Computed properties of AuCdCuZn (F-43m)

AuCdCuZn was derived from AuAgCuZn (F-43m) by replacing Ag by Cd.

Our DFT code relaxed the cell in r2SCAN, with our DFT code's soft PAW datasets, plane waves to 500 eV, Gaussian smearing of 0.1 eV. A copy was also relaxed with PBEsol (our DFT code).

Computing times, on virtual CPUs of a shared AMD EPYC server
Method | k-points | One run
r2SCAN (our DFT code) | 11×11×11 | 40 s on 1 CPU
PBEsol (our DFT code) | 11×11×11 | 19 s on 1 CPU
SCAN+rVV10 (VASP) | 11×11×11 | not given
MS2 (GPAW) | 11×11×11 | not given
HSE06 (our DFT code) | 9×9×9 | 37 s on 6 CPUs
HSEsol (our DFT code) | 9×9×9 | 37 s on 6 CPUs
One run is the wall time to compute the 4-atom cell from scratch, at fixed geometry with those k-points, plus any analysis of its bands, orbitals and charges, which differs between methods.

A machine-learned potential finds that this structure, once disturbed, distorts and gains at least 16 meV per atom. The plasma energy is the unscreened one, from the bands' slopes on the Fermi surface, which was sampled on a fine grid of its own, and not on the k-mesh. It is not the plasmon's energy, which is shifted by transitions between bands. Among metals that have been measured, Drude fits to optical data mostly come within 10% of such values for simple and noble metals. They are up to about 40% lower for transition metals and their compounds, and lower still for strongly correlated ones. Spin-orbit coupling can matter with Au: in tests on metals with 5d elements, it lowered the plasma energy by 5% typically and 17% at most. The product ρλ of resistivity and mean free path follows from the Fermi surface alone, which was sampled on a fine grid of its own, and not on the k-mesh. It assumes one mean free path λ for all electrons, and gives neither ρ nor λ by itself. The smaller it is, the less resistivity a thin film's or wire's surfaces add. As a guide to real films it is rough: among metals that have been measured, fits to resistivity against thickness match it for some, and are larger for most, at times tenfold. Spin-orbit coupling can matter with Au: in tests on W and Pt, it raised ρλ by 10 to 25%.

The crystal is cubic (F-43m). Its primitive cell in POSCAR format:
AuCdCuZn
1.0
0 3.1466 3.1466
3.1466 0 3.1466
3.1466 3.1466 0
Cu Zn Cd Au
1 1 1 1
Direct
0 0 0
0.5 0.5 0.5
0.75 0.75 0.75
0.25 0.25 0.25

At 0 K, PBEsol finds no imaginary vibration at the zone centre, though the machine-learned potential PET-OMat-S finds it unstable, with imaginary vibration in a supercell of 32 atoms (down to 34i cm⁻¹).

Property | r2SCAN | PBEsol
Formation energy (eV/atom) | −0.075 | −0.079
Volume per atom (Å³) | 15.58 | 15.27
Drude plasma energy (mean over directions), in eV | 9.10 | 8.99
Resistivity times mean free path, ρλ (mean over directions), in 10⁻¹⁶ Ω m² | 8.55 | 8.41

It has no band gap in r2SCAN. It has none in HSE06 or HSEsol either.